Relaxed structures: Pd8AgZn2

The outermost plane of Pd on both faces of a (010) film of Pd8AgZn2 was replaced by Ni, Pt or Au. The film has 33 atoms in its cell. They relaxed, at the in-plane lattice that an earlier step gave it.

A (010) film of Pd8AgZn2, about 10 Å thick (on the ordered crystal's own axes), relaxed in PBEsol:
33
Lattice="11.8544 0 0 0 4.0364 0 0 0 22.822" pbc="T T F"
Pd 1.607 2.018 6.738
Pd 10.247 2.018 6.738
Pd 0 0 6.948
Ag 5.927 0 7.856
Pd 4.111 2.018 7.946
Pd 7.744 2.018 7.946
Zn 2.453 0 7.977
Zn 9.401 0 7.977
Pd 0 0 9.48
Pd 1.898 2.018 9.491
Pd 9.957 2.018 9.491
Pd 4.113 0 9.891
Pd 7.741 0 9.891
Pd 5.927 2.018 10.025
Pd 1.892 0 11.411
Pd 9.963 0 11.411
Ag 0 2.018 11.411
Zn 3.669 2.018 11.411
Zn 8.186 2.018 11.411
Pd 5.927 2.018 12.797
Pd 4.113 0 12.931
Pd 7.741 0 12.931
Pd 0 0 13.342
Pd 1.898 2.018 13.331
Pd 9.957 2.018 13.331
Zn 2.453 0 14.845
Zn 9.401 0 14.845
Pd 4.111 2.018 14.876
Pd 7.744 2.018 14.876
Ag 5.927 0 14.966
Pd 0 0 15.874
Pd 1.607 2.018 16.084
Pd 10.247 2.018 16.084

A (010) film of Pd8AgZn2, about 10 Å thick (on the ordered crystal's own axes), relaxed in r2SCAN:
33
Lattice="11.8544 0 0 0 4.0364 0 0 0 22.822" pbc="T T F"
Pd 1.646 2.018 6.606
Pd 10.208 2.018 6.606
Pd 0 0 6.882
Ag 5.927 0 7.771
Zn 2.429 0 7.916
Zn 9.425 0 7.916
Pd 4.111 2.018 7.854
Pd 7.743 2.018 7.854
Pd 0 0 9.443
Pd 1.919 2.018 9.455
Pd 9.935 2.018 9.455
Pd 4.099 0 9.841
Pd 7.755 0 9.841
Pd 5.927 2.018 10.003
Pd 1.9 0 11.411
Pd 9.955 0 11.411
Ag 0 2.018 11.411
Zn 3.679 2.018 11.411
Zn 8.176 2.018 11.411
Pd 5.927 2.018 12.819
Pd 4.099 0 12.981
Pd 7.755 0 12.981
Pd 0 0 13.379
Pd 1.919 2.018 13.367
Pd 9.935 2.018 13.367
Zn 2.429 0 14.906
Zn 9.425 0 14.906
Pd 4.111 2.018 14.968
Pd 7.743 2.018 14.968
Ag 5.927 0 15.051
Pd 0 0 15.94
Pd 1.646 2.018 16.216
Pd 10.208 2.018 16.216

A (010) film of Pd8AgZn2, about 10 Å thick (on the ordered crystal's own axes), with Ni for the outermost Pd, spin-polarized, relaxed in PBEsol (doubtful: the cells may differ in a second way, such as a distortion that only some of them made, so their differences needn't come from the stated change):
33
Lattice="11.8544 0 0 0 4.0364 0 0 0 22.348" pbc="T T F"
Pd 0 0 6.287
Ni 1.124 2.018 7.214
Ni 10.731 2.018 7.214
Zn 2.395 0 7.639
Ag 5.927 0 7.575
Zn 9.46 0 7.639
Pd 3.996 2.018 7.627
Pd 7.859 2.018 7.627
Pd 0 0 8.974
Pd 2.038 2.018 9.43
Pd 9.816 2.018 9.43
Pd 4.065 0 9.602
Pd 7.79 0 9.602
Pd 5.927 2.018 9.605
Pd 1.849 0 11.174
Pd 10.006 0 11.174
Ag 0 2.018 11.174
Zn 3.914 2.018 11.174
Zn 7.941 2.018 11.174
Pd 4.065 0 12.746
Pd 7.79 0 12.746
Pd 5.927 2.018 12.743
Pd 2.038 2.018 12.918
Pd 9.816 2.018 12.918
Pd 0 0 13.374
Zn 2.395 0 14.709
Zn 9.46 0 14.709
Pd 3.996 2.018 14.721
Pd 7.859 2.018 14.721
Ag 5.927 0 14.773
Ni 1.124 2.018 15.134
Ni 10.731 2.018 15.134
Pd 0 0 16.061

A (010) film of Pd8AgZn2, about 10 Å thick (on the ordered crystal's own axes), with Ni for the outermost Pd, spin-polarized, relaxed in r2SCAN (doubtful):
33
Lattice="11.8544 0 0 0 4.0364 0 0 0 22.348" pbc="T T F"
Pd 0 0 6.227
Ni 1.162 2.018 7.062
Ni 10.692 2.018 7.062
Ag 5.927 0 7.53
Zn 2.421 0 7.636
Zn 9.434 0 7.636
Pd 3.995 2.018 7.568
Pd 7.859 2.018 7.568
Pd 0 0 8.94
Pd 1.994 2.018 9.349
Pd 9.86 2.018 9.349
Pd 4.068 0 9.595
Pd 7.786 0 9.595
Pd 5.927 2.018 9.633
Pd 1.847 0 11.174
Pd 10.007 0 11.174
Ag 0 2.018 11.174
Zn 3.853 2.018 11.174
Zn 8.002 2.018 11.174
Pd 5.927 2.018 12.715
Pd 4.068 0 12.753
Pd 7.786 0 12.753
Pd 1.994 2.018 12.999
Pd 9.86 2.018 12.999
Pd 0 0 13.408
Zn 2.421 0 14.712
Zn 9.434 0 14.712
Ag 5.927 0 14.818
Pd 3.995 2.018 14.78
Pd 7.859 2.018 14.78
Ni 1.162 2.018 15.286
Ni 10.692 2.018 15.286
Pd 0 0 16.121

A (010) film of Pd8AgZn2, about 10 Å thick (on the ordered crystal's own axes), with Pt for the outermost Pd, relaxed in PBEsol:
33
Lattice="11.8544 0 0 0 4.0364 0 0 0 22.348" pbc="T T F"
Pd 0 0 6.59
Pt 1.557 2.018 6.626
Pt 10.297 2.018 6.626
Ag 5.927 0 7.61
Zn 2.496 0 7.739
Zn 9.358 0 7.739
Pd 4.104 2.018 7.666
Pd 7.75 2.018 7.666
Pd 0 0 9.181
Pd 1.923 2.018 9.288
Pd 9.932 2.018 9.288
Pd 4.121 0 9.661
Pd 7.734 0 9.661
Pd 5.927 2.018 9.75
Pd 1.883 0 11.174
Pd 9.971 0 11.174
Ag 0 2.018 11.174
Zn 3.706 2.018 11.174
Zn 8.148 2.018 11.174
Pd 5.927 2.018 12.598
Pd 4.121 0 12.687
Pd 7.734 0 12.687
Pd 1.923 2.018 13.06
Pd 9.932 2.018 13.06
Pd 0 0 13.167
Zn 2.496 0 14.609
Zn 9.358 0 14.609
Ag 5.927 0 14.738
Pd 4.104 2.018 14.682
Pd 7.75 2.018 14.682
Pt 1.557 2.018 15.722
Pt 10.297 2.018 15.722
Pd 0 0 15.759

A (010) film of Pd8AgZn2, about 10 Å thick (on the ordered crystal's own axes), with Pt for the outermost Pd, relaxed in r2SCAN:
33
Lattice="11.8544 0 0 0 4.0364 0 0 0 22.348" pbc="T T F"
Pd 0 0 6.548
Pt 1.605 2.018 6.486
Pt 10.25 2.018 6.486
Ag 5.927 0 7.535
Pd 4.108 2.018 7.573
Pd 7.746 2.018 7.573
Zn 2.47 0 7.683
Zn 9.385 0 7.683
Pd 0 0 9.161
Pd 1.94 2.018 9.245
Pd 9.915 2.018 9.245
Pd 4.107 0 9.614
Pd 7.747 0 9.614
Pd 5.927 2.018 9.73
Pd 1.891 0 11.174
Pd 9.963 0 11.174
Ag 0 2.018 11.174
Zn 3.706 2.018 11.174
Zn 8.149 2.018 11.174
Pd 5.927 2.018 12.618
Pd 4.107 0 12.734
Pd 7.747 0 12.734
Pd 1.94 2.018 13.103
Pd 9.915 2.018 13.103
Pd 0 0 13.188
Zn 2.47 0 14.665
Zn 9.385 0 14.665
Ag 5.927 0 14.813
Pd 4.108 2.018 14.775
Pd 7.746 2.018 14.775
Pd 0 0 15.8
Pt 1.605 2.018 15.862
Pt 10.25 2.018 15.862

A (010) film of Pd8AgZn2, about 10 Å thick (on the ordered crystal's own axes), with Au for the outermost Pd, relaxed in PBEsol:
33
Lattice="11.8544 0 0 0 4.0364 0 0 0 22.348" pbc="T T F"
Au 1.649 2.018 6.441
Au 10.205 2.018 6.441
Pd 0 0 6.501
Ag 5.927 0 7.636
Pd 4.11 2.018 7.713
Pd 7.744 2.018 7.713
Zn 2.438 0 7.776
Zn 9.416 0 7.776
Pd 0 0 9.132
Pd 1.916 2.018 9.287
Pd 9.938 2.018 9.287
Pd 4.098 0 9.67
Pd 7.756 0 9.67
Pd 5.927 2.018 9.768
Pd 1.857 0 11.174
Pd 9.997 0 11.174
Ag 0 2.018 11.174
Zn 3.683 2.018 11.174
Zn 8.172 2.018 11.174
Pd 5.927 2.018 12.58
Pd 4.098 0 12.678
Pd 7.756 0 12.678
Pd 1.916 2.018 13.061
Pd 9.938 2.018 13.061
Pd 0 0 13.216
Zn 2.438 0 14.572
Zn 9.416 0 14.572
Pd 4.11 2.018 14.635
Pd 7.744 2.018 14.635
Ag 5.927 0 14.712
Pd 0 0 15.847
Au 1.649 2.018 15.908
Au 10.205 2.018 15.908

A (010) film of Pd8AgZn2, about 10 Å thick (on the ordered crystal's own axes), with Au for the outermost Pd, relaxed in r2SCAN:
33
Lattice="11.8544 0 0 0 4.0364 0 0 0 22.348" pbc="T T F"
Au 1.686 2.018 6.318
Au 10.168 2.018 6.318
Pd 0 0 6.421
Ag 5.927 0 7.566
Pd 4.109 2.018 7.633
Pd 7.745 2.018 7.633
Zn 2.42 0 7.718
Zn 9.435 0 7.718
Pd 0 0 9.084
Pd 1.932 2.018 9.25
Pd 9.923 2.018 9.25
Pd 4.083 0 9.63
Pd 7.771 0 9.63
Pd 5.927 2.018 9.746
Pd 1.857 0 11.174
Pd 9.998 0 11.174
Ag 0 2.018 11.174
Zn 3.688 2.018 11.174
Zn 8.166 2.018 11.174
Pd 5.927 2.018 12.602
Pd 4.083 0 12.718
Pd 7.771 0 12.718
Pd 1.932 2.018 13.098
Pd 9.923 2.018 13.098
Pd 0 0 13.264
Zn 2.42 0 14.63
Zn 9.435 0 14.63
Pd 4.109 2.018 14.715
Pd 7.745 2.018 14.715
Ag 5.927 0 14.782
Pd 0 0 15.927
Au 1.686 2.018 16.03
Au 10.168 2.018 16.03
